Computed properties of Ba2AuCu (Fm-3m)

This crystal was modelled from Ca2AuCu (Fm-3m) by replacing Ca by Ba.

Method
r2SCAN: meta-GGA DFT (our DFT code), gave the structure
HSE06: hybrid DFT (our DFT code), relaxed for itself

Computing times, on virtual CPUs of a shared AMD EPYC server
Method | k-points | One run
r2SCAN (our DFT code) | 9×9×9 | 39 s on 1 CPU
SCAN (GPAW) | 9×9×9 | not given
HSE06 (our DFT code) | 7×7×7 | 26 s on 4 CPUs
One run is the wall time to compute the 4-atom cell from scratch, at fixed geometry with those k-points, plus any analysis of its bands, orbitals and charges, which differs between methods.

The plasma energy is the unscreened one, from the bands' slopes on the Fermi surface, which was sampled on a fine grid of its own, and not on the k-mesh. It is not the plasmon's energy, which is shifted by transitions between bands. Among metals that have been measured, Drude fits to optical data mostly come within 10% of such values for simple and noble metals. They are up to about 40% lower for transition metals and their compounds, and lower still for strongly correlated ones. Spin-orbit coupling can matter with Au: in tests on metals with 5d elements, it lowered the plasma energy by 5% typically and 17% at most. The resistivity is only the part that phonons cause in a perfect, ordered crystal, by the Boltzmann equation with harmonic phonons and no thermal expansion. ABINIT's is scaled to our DFT code's PBEsol plasma energy. In tests, half of 74 compounds measured 1.1 to 2 times r2SCAN's value, or 1.2 to 2.1 times PBEsol's, in part from their defects. A quarter measured more, carbides often several times as much, and a few about a third less than was computed. Spin-orbit coupling is left out, and can matter with Au: in tests with Ta, W, Re, Ir and Pt, leaving it out put the resistivity 4 to 36% low. HSE06 tends to make a metal's bands too wide and its moments too large, so a GGA is often nearer to measurement.

Structure
The crystal is cubic (Fm-3m). Its primitive cell in fractional coordinates:
a, b, c = 5.601, 5.601, 5.601 Å; α, β, γ = 60°, 60°, 60°
Ba 0.25 0.25 0.25
Ba 0.75 0.75 0.75
Cu 0 0 0
Au 0.5 0.5 0.5

Properties
Formation energy (eV/atom): r2SCAN gives −0.324, HSE06 gives −0.302
Volume per atom (Å³): r2SCAN gives 31.06, HSE06 gives 32.23
Resistivity from phonons at 300 K (mean over directions), in μΩ cm: r2SCAN gives 29.1
Drude plasma energy (mean over directions), in eV: r2SCAN gives 5.14

It has no band gap in r2SCAN, and the states at the Fermi level are mainly Ba s and Ba d. It has none in HSE06 either.

Stability
At 0 K, r2SCAN finds no imaginary vibration in a supercell of 32 atoms.